Relaxed structures: ZnS

A uniaxial stress strained ZnS along [111]. Positive strain is tensile. The atoms and the rest of the lattice relaxed, so that the only stress is the imposed one.

ZnS (F-43m), -1% uniaxial strain along [111], relaxed in PBEsol (VASP):
{"group": "R3m", "cell": {"a": 3.799, "c": 9.189}, "sites": [["S", "3a", 0, 0, 0.2508], ["Zn", "3a", 0, 0, 0.9992]]}

ZnS (F-43m), -1% uniaxial strain along [111], relaxed in PBE+D3(BJ) (GPAW):
{"group": "R3m", "cell": {"a": 3.811, "c": 9.22}, "sites": [["S", "3a", 0, 0, 0.2508], ["Zn", "3a", 0, 0, 0.9992]]}

ZnS (F-43m), -1% uniaxial strain along [111], relaxed in AM05 (SIESTA):
{"group": "R3m", "cell": {"a": 3.801, "c": 9.188}, "sites": [["S", "3a", 0, 0, 0.2509], ["Zn", "3a", 0, 0, 0.9991]]}

ZnS (F-43m), -0.5% uniaxial strain along [111], relaxed in PBEsol (VASP):
{"group": "R3m", "cell": {"a": 3.794, "c": 9.235}, "sites": [["S", "3a", 0, 0, 0.2504], ["Zn", "3a", 0, 0, 0.9996]]}

ZnS (F-43m), -0.5% uniaxial strain along [111], relaxed in PBE+D3(BJ) (GPAW):
{"group": "R3m", "cell": {"a": 3.807, "c": 9.266}, "sites": [["S", "3a", 0, 0, 0.2504], ["Zn", "3a", 0, 0, 0.9996]]}

ZnS (F-43m), -0.5% uniaxial strain along [111], relaxed in AM05 (SIESTA):
{"group": "R3m", "cell": {"a": 3.795, "c": 9.234}, "sites": [["S", "3a", 0, 0, 0.2505], ["Zn", "3a", 0, 0, 0.9996]]}

ZnS (F-43m), +0.5% uniaxial strain along [111], relaxed in PBEsol (VASP):
{"group": "R3m", "cell": {"a": 3.785, "c": 9.328}, "sites": [["S", "3a", 0, 0, 0.7504], ["Zn", "3a", 0, 0, 0.9996]]}

ZnS (F-43m), +0.5% uniaxial strain along [111], relaxed in PBE+D3(BJ) (GPAW):
{"group": "R3m", "cell": {"a": 3.797, "c": 9.359}, "sites": [["S", "3a", 0, 0, 0.2496], ["Zn", "3a", 0, 0, 0.0004]]}

ZnS (F-43m), +0.5% uniaxial strain along [111], relaxed in AM05 (SIESTA):
{"group": "R3m", "cell": {"a": 3.784, "c": 9.327}, "sites": [["S", "3a", 0, 0, 0.2496], ["Zn", "3a", 0, 0, 0.0004]]}

ZnS (F-43m), +1% uniaxial strain along [111], relaxed in PBEsol (VASP):
{"group": "R3m", "cell": {"a": 3.78, "c": 9.374}, "sites": [["S", "3a", 0, 0, 0.7507], ["Zn", "3a", 0, 0, 0.9993]]}

ZnS (F-43m), +1% uniaxial strain along [111], relaxed in PBE+D3(BJ) (GPAW):
{"group": "R3m", "cell": {"a": 3.793, "c": 9.406}, "sites": [["S", "3a", 0, 0, 0.2492], ["Zn", "3a", 0, 0, 0.0008]]}

ZnS (F-43m), +1% uniaxial strain along [111], relaxed in AM05 (SIESTA):
{"group": "R3m", "cell": {"a": 3.78, "c": 9.373}, "sites": [["S", "3a", 0, 0, 0.2492], ["Zn", "3a", 0, 0, 0.0008]]}

ZnS (F-43m), +1% uniaxial strain along [111], other dimensions held, relaxed in PBEsol (VASP):
{"group": "R3m", "cell": {"a": 3.789, "c": 9.374}, "sites": [["S", "3a", 0, 0, 0.2494], ["Zn", "3a", 0, 0, 0.0006]]}

ZnS (F-43m), +1% uniaxial strain along [111], other dimensions held, relaxed in PBE+D3(BJ) (GPAW):
{"group": "R3m", "cell": {"a": 3.802, "c": 9.406}, "sites": [["S", "3a", 0, 0, 0.2494], ["Zn", "3a", 0, 0, 0.0006]]}

ZnS (F-43m), +1% uniaxial strain along [111], other dimensions held, relaxed in AM05 (SIESTA):
{"group": "R3m", "cell": {"a": 3.789, "c": 9.373}, "sites": [["S", "3a", 0, 0, 0.7507], ["Zn", "3a", 0, 0, 0.9993]]}
